InCuFe2S4 (I-42m)

InCuFe2S4 was modelled from InCuFe2Se4 (I-42m) by replacing Se by S.

GPAW relaxed the cell in PBEsol, with GPAW's PBE PAW data sets, plane waves to 550 eV, Gaussian smearing of 0.1 eV. That geometry also served for r2SCAN (VASP) and OFR2 (VASP). A copy was also relaxed with the machine-learned potential MACE-MPA-0.

Computing times, on virtual CPUs of a shared Intel Xeon server
Method | k-points | One run
PBEsol (GPAW) | 10×10×10 | 7 min on 8 CPUs
r2SCAN (VASP) | 10×10×10 | not given
OFR2 (VASP) | 10×10×10 | not given
HSE06 (VASP) | 5×5×5 | not given
MACE-MPA-0 | n/a | under 1 s on 1 CPU
PBEsol+DMFT (w2dynamics) | 8×8×8 | not given
One run is the wall time to compute the 8-atom cell from scratch, at fixed geometry with those k-points, plus any analysis of its bands, orbitals and charges, which differs between methods. DMFT's k-points and times are for primitive cells, which can have fewer atoms, and one run covers its bands and all the iterations of its loop.

The formation energy's elemental references include the S8 molecule. OFR2 is an orbital-free form of r2SCAN, made for metals, which takes the density's Laplacian in place of the kinetic energy density. The density of states is a broadened average over interpolated bands, and can be 20% or more from the value at the Fermi level itself. Bulk InCuFe2S4 was computed with one antiparallel order, which can lower its symmetry. At its relaxed geometry under PBEsol, the parallel order ends about 275 meV per magnetic atom higher, and no other order was tried.

data_InCuFe2S4
_symmetry_space_group_name_H-M 'I-42m'
_symmetry_Int_Tables_number 121
_cell_length_a 5.331
_cell_length_b 5.331
_cell_length_c 10.624
_cell_angle_alpha 90
_cell_angle_beta 90
_cell_angle_gamma 90
loop_
_atom_site_label
_atom_site_fract_x
_atom_site_fract_y
_atom_site_fract_z
Fe1 0 0.5 0.25
Cu1 0 0 0
S1 0.2685 0.2685 0.3634
In1 0 0 0.5

Formation energy (eV/atom): PBEsol gives −0.384, MACE-MPA-0 gives −0.341
Volume per atom (Å³): PBEsol gives 18.87, MACE-MPA-0 gives 20.24
Bulk modulus (GPa): MACE-MPA-0 gives 57
Density of states at E_F (states/eV per atom): PBEsol gives 0.87, r2SCAN gives 0.23, OFR2 gives 0.68

It has no band gap in PBEsol, and the states at the Fermi level are mainly Fe d. Dynamical mean-field theory (PBEsol+DMFT in w2dynamics; U = 6.6 eV and J = 0.82 eV on Fe d; a static U of 3 eV on S p) describes the paramagnet at 600 K. Such results depend on U and J, and some true Mott insulators stay metals. The paramagnet is a bad metal, in which d electrons of Fe scatter too strongly to form quasiparticles, so it has no mass enhancement. It has unscreened d moments of up to 2.9 μB.

At 0 K, MACE-MPA-0 finds no imaginary vibration in a supercell of 64 atoms.